Relaxed structures: YAlO3

One point defect at a time was put into YAlO3: Al vacancy; Al-on-Y antisite. The perfect cell has 40 atoms. Its lattice was held, and the atoms relaxed.

A neutral Al vacancy in YAlO3 (R-3c), 40-atom cell, spin-polarized, relaxed in HSE06 (VASP):
{"group": "R-3", "cell": {"a": 10.505, "c": 12.62}, "sites": [["Al", "3b", 0, 0, 0.5], ["Al", "9d", 0, 0.5, 0.5], ["Al", "9e", 0, 0.5, 0], ["O", "18f", 0.0038, 0.7922, 0.2444], ["O", "18f", 0.009, 0.7213, 0.7424], ["O", "18f", 0.0328, 0.8581, 0.9163], ["O", "18f", 0.0608, 0.1734, 0.4216], ["Y", "6c", 0, 0, 0.213], ["Y", "18f", 0.0158, 0.5028, 0.257]]}

A neutral Al vacancy in YAlO3 (R-3c), 40-atom cell, spin-polarized, relaxed in PBEsol (Quantum ESPRESSO):
{"group": "R-3", "cell": {"a": 10.521, "c": 12.604}, "sites": [["Al", "3b", 0, 0, 0.5], ["Al", "9d", 0, 0.5, 0.5], ["Al", "9e", 0, 0.5, 0], ["O", "18f", 0.005, 0.7938, 0.2445], ["O", "18f", 0.0082, 0.7188, 0.7415], ["O", "18f", 0.0371, 0.8594, 0.9162], ["O", "18f", 0.0576, 0.1735, 0.4219], ["Y", "6c", 0, 0, 0.2073], ["Y", "18f", 0.0104, 0.5024, 0.2581]]}

A neutral Al vacancy in YAlO3 (R-3c), 40-atom cell, spin-polarized, relaxed in r2SCAN (VASP):
{"group": "R-3", "cell": {"a": 10.518, "c": 12.635}, "sites": [["Al", "3b", 0, 0, 0.5], ["Al", "9d", 0, 0.5, 0.5], ["Al", "9e", 0, 0.5, 0], ["O", "18f", 0.0042, 0.791, 0.2449], ["O", "18f", 0.0078, 0.7208, 0.743], ["O", "18f", 0.0357, 0.86, 0.915], ["O", "18f", 0.0594, 0.1727, 0.4211], ["Y", "6c", 0, 0, 0.2145], ["Y", "18f", 0.0128, 0.5025, 0.2564]]}

A neutral Al-on-Y antisite in YAlO3 (R-3c), 40-atom cell, relaxed in HSE06 (VASP):
{"group": "R3", "cell": {"a": 10.505, "c": 12.62}, "sites": [["Al", "3a", 0, 0, 0.1417], ["Al", "3a", 0, 0, 0.3463], ["Al", "3a", 0, 0, 0.6515], ["Al", "9b", 0.0096, 0.5033, 0.1517], ["Al", "9b", 0.1691, 0.8291, 0.9846], ["O", "9b", 0.0039, 0.2167, 0.9016], ["O", "9b", 0.0049, 0.8226, 0.3976], ["O", "9b", 0.0062, 0.7074, 0.8954], ["O", "9b", 0.0382, 0.8699, 0.064], ["O", "9b", 0.05, 0.3735, 0.0756], ["O", "9b", 0.0567, 0.1772, 0.583], ["O", "9b", 0.1557, 0.0339, 0.2368], ["O", "9b", 0.1724, 0.1185, 0.7382], ["Y", "3a", 0, 0, 0.9009], ["Y", "9b", 0.0086, 0.5012, 0.4036], ["Y", "9b", 0.1672, 0.3427, 0.2315]]}

A neutral Al-on-Y antisite in YAlO3 (R-3c), 40-atom cell, relaxed in PBEsol (Quantum ESPRESSO):
{"group": "R3", "cell": {"a": 10.521, "c": 12.604}, "sites": [["Al", "3a", 0, 0, 0.1415], ["Al", "3a", 0, 0, 0.3476], ["Al", "3a", 0, 0, 0.6517], ["Al", "9b", 0.0092, 0.5034, 0.152], ["Al", "9b", 0.1687, 0.8289, 0.9846], ["O", "9b", 0.004, 0.2162, 0.9013], ["O", "9b", 0.0046, 0.8225, 0.3981], ["O", "9b", 0.006, 0.7068, 0.8954], ["O", "9b", 0.038, 0.8697, 0.0638], ["O", "9b", 0.0495, 0.3736, 0.0752], ["O", "9b", 0.056, 0.1776, 0.5834], ["O", "9b", 0.1562, 0.034, 0.2364], ["O", "9b", 0.1721, 0.1192, 0.7383], ["Y", "3a", 0, 0, 0.9004], ["Y", "9b", 0.0081, 0.5009, 0.4039], ["Y", "9b", 0.1667, 0.3423, 0.2321]]}

A neutral Al-on-Y antisite in YAlO3 (R-3c), 40-atom cell, relaxed in r2SCAN (VASP):
{"group": "R3", "cell": {"a": 10.518, "c": 12.635}, "sites": [["Al", "3a", 0, 0, 0.142], ["Al", "3a", 0, 0, 0.3465], ["Al", "3a", 0, 0, 0.6515], ["Al", "9b", 0.0094, 0.5033, 0.1518], ["Al", "9b", 0.1694, 0.8293, 0.9847], ["O", "9b", 0.0032, 0.2172, 0.902], ["O", "9b", 0.0046, 0.8218, 0.3978], ["O", "9b", 0.0059, 0.7083, 0.8961], ["O", "9b", 0.0399, 0.8711, 0.0646], ["O", "9b", 0.0499, 0.3745, 0.075], ["O", "9b", 0.0571, 0.1767, 0.5826], ["O", "9b", 0.1557, 0.0347, 0.2371], ["O", "9b", 0.1722, 0.1181, 0.7383], ["Y", "3a", 0, 0, 0.9003], ["Y", "9b", 0.0076, 0.5008, 0.4031], ["Y", "9b", 0.1674, 0.3428, 0.2318]]}
